Relaxed structures: AgInSe2

In AgInSe2, a fraction x of the In atoms was replaced by Ga. Every composition used one cell of 12 atoms with 3 of these sites, and the atoms and the lattice relaxed.

AgInSe2 (C2/m), relaxed in PBEsol (VASP):
{"group": "C2/m", "cell": {"a": 6.829, "b": 3.941, "c": 6.838, "beta": 109.46}, "sites": [["Ag", "2a", 0, 0, 0], ["In", "2d", 0, 0.5, 0.5], ["Se", "4i", 0.2497, 0, 0.7502]]}

AgInSe2 (C2/m), relaxed in SG4 (VASP):
{"group": "C2/m", "cell": {"a": 6.809, "b": 3.93, "c": 6.824, "beta": 109.39}, "sites": [["Ag", "2a", 0, 0, 0], ["In", "2d", 0, 0.5, 0.5], ["Se", "4i", 0.2492, 0, 0.75]]}

Ag3In2GaSe6 (C2/m), relaxed in SG4 (VASP):
{"group": "C2/m", "cell": {"a": 6.718, "b": 11.633, "c": 6.791, "beta": 109.36}, "sites": [["Ag", "2a", 0, 0, 0], ["Ag", "4g", 0, 0.329, 0], ["Ga", "2d", 0, 0.5, 0.5], ["In", "4h", 0, 0.1654, 0.5], ["Se", "4i", 0.2363, 0.5, 0.2592], ["Se", "8j", 0.2403, 0.3404, 0.7441]]}

Ag3In2GaSe6 (C2/m), relaxed in r2SCAN (VASP):
{"group": "C2/m", "cell": {"a": 6.756, "b": 11.751, "c": 7.006, "beta": 109.42}, "sites": [["Ag", "2a", 0, 0, 0], ["Ag", "4g", 0, 0.3306, 0], ["Ga", "2d", 0, 0.5, 0.5], ["In", "4h", 0, 0.166, 0.5], ["Se", "4i", 0.2337, 0.5, 0.27], ["Se", "8j", 0.2441, 0.3398, 0.7352]]}

Ag3InGa2Se6 (C2/m), relaxed in SG4 (VASP):
{"group": "C2/m", "cell": {"a": 6.616, "b": 11.439, "c": 6.768, "beta": 109.16}, "sites": [["Ag", "2b", 0, 0.5, 0], ["Ag", "4g", 0, 0.1596, 0], ["Ga", "4h", 0, 0.3304, 0.5], ["In", "2c", 0, 0, 0.5], ["Se", "4i", 0.2286, 0.5, 0.7358], ["Se", "8j", 0.2459, 0.3258, 0.2632]]}

AgGaSe2 (C2/m), relaxed in PBEsol (VASP):
{"group": "C2/m", "cell": {"a": 6.533, "b": 3.765, "c": 6.745, "beta": 108.96}, "sites": [["Ag", "2a", 0, 0, 0], ["Ga", "2d", 0, 0.5, 0.5], ["Se", "4i", 0.2445, 0, 0.7314]]}

AgGaSe2 (C2/m), relaxed in SG4 (VASP):
{"group": "C2/m", "cell": {"a": 6.503, "b": 3.747, "c": 6.744, "beta": 108.78}, "sites": [["Ag", "2a", 0, 0, 0], ["Ga", "2d", 0, 0.5, 0.5], ["Se", "4i", 0.2435, 0, 0.7304]]}
